Relaxed structures: HfC

In HfC, every Hf atom was replaced by Nb or Mo. Each began in the structure of HfC, and the atoms and the lattice relaxed within its symmetry.

NbC (Fm-3m), relaxed in PBEsol (VASP):
{"group": "Fm-3m", "cell": {"a": 4.472}, "sites": [["C", "4b", 0, 0, 0.5], ["Nb", "4a", 0, 0, 0]]}

MoC (Fm-3m), unstable to distortion according to a learned potential, relaxed in PBE (GPAW):
{"group": "Fm-3m", "cell": {"a": 4.363}, "sites": [["C", "4b", 0, 0, 0.5], ["Mo", "4a", 0, 0, 0]]}

NbC (Fm-3m), held on the lattice of HfC, relaxed in PBE (GPAW):
{"group": "Fm-3m", "cell": {"a": 4.657}, "sites": [["C", "4b", 0, 0, 0.5], ["Nb", "4a", 0, 0, 0]]}
